Relaxed structures: Na2SnCAsO7

In Na2SnCAsO7, every As atom was replaced by Si, P or Sb. Each began in the structure of Na2SnCAsO7, and the atoms and the lattice relaxed within its symmetry.

Na2SnCAsO7 (P21/m), unstable to distortion according to a learned potential, relaxed in PBEsol (VASP):
{"group": "P2_1/m", "cell": {"a": 5.342, "b": 7.025, "c": 9.277, "beta": 90.64}, "sites": [["As", "2e", 0.2891, 0.25, 0.59], ["C", "2e", 0.2673, 0.75, 0.9215], ["Na", "4f", 0.2407, 0.5025, 0.2126], ["O", "2e", 0.0474, 0.75, 0.8556], ["O", "2e", 0.1965, 0.25, 0.4105], ["O", "2e", 0.2929, 0.75, 0.056], ["O", "2e", 0.388, 0.75, 0.4055], ["O", "2e", 0.4608, 0.75, 0.8334], ["O", "4f", 0.1715, 0.053, 0.6751], ["Sn", "2e", 0.2107, 0.75, 0.6354]]}

Na2SnCSiO7 (P21/m), relaxed in PBEsol (VASP):
{"group": "P2_1/m", "cell": {"a": 5.278, "b": 6.648, "c": 9.125, "beta": 91.63}, "sites": [["C", "2e", 0.2706, 0.75, 0.0789], ["Na", "4f", 0.2414, 0.508, 0.7761], ["O", "2e", 0.0449, 0.75, 0.1348], ["O", "2e", 0.1679, 0.25, 0.5902], ["O", "2e", 0.3131, 0.75, 0.9449], ["O", "2e", 0.4001, 0.75, 0.5553], ["O", "2e", 0.4585, 0.75, 0.1804], ["O", "4f", 0.1918, 0.053, 0.3327], ["Si", "2e", 0.2859, 0.25, 0.4255], ["Sn", "2e", 0.2056, 0.75, 0.3607]]}

Na2SnCPO7 (P21/m), unstable to distortion according to a learned potential, relaxed in PBEsol (VASP):
{"group": "P2_1/m", "cell": {"a": 5.307, "b": 6.772, "c": 9.209, "beta": 90.7}, "sites": [["C", "2e", 0.2565, 0.75, 0.9133], ["Na", "4f", 0.2513, 0.5074, 0.2186], ["O", "2e", 0.0371, 0.75, 0.8449], ["O", "2e", 0.2112, 0.25, 0.422], ["O", "2e", 0.2801, 0.75, 0.0486], ["O", "2e", 0.4318, 0.75, 0.3923], ["O", "2e", 0.4524, 0.75, 0.8255], ["O", "4f", 0.1567, 0.0674, 0.6617], ["P", "2e", 0.2781, 0.25, 0.5883], ["Sn", "2e", 0.2035, 0.75, 0.6253]]}

Na2SnCPO7 (P21/m), held on the lattice of Na2SnCAsO7, relaxed in PBEsol (VASP):
{"group": "P2_1/m", "cell": {"a": 5.345, "b": 7.025, "c": 9.283, "beta": 90.43}, "sites": [["C", "2e", 0.2548, 0.75, 0.9124], ["Na", "4f", 0.2499, 0.5086, 0.2192], ["O", "2e", 0.0375, 0.75, 0.8433], ["O", "2e", 0.2041, 0.25, 0.4224], ["O", "2e", 0.2742, 0.75, 0.047], ["O", "2e", 0.4317, 0.75, 0.3997], ["O", "2e", 0.4513, 0.75, 0.826], ["O", "4f", 0.1655, 0.0695, 0.6597], ["P", "2e", 0.2777, 0.25, 0.587], ["Sn", "2e", 0.2035, 0.75, 0.6259]]}
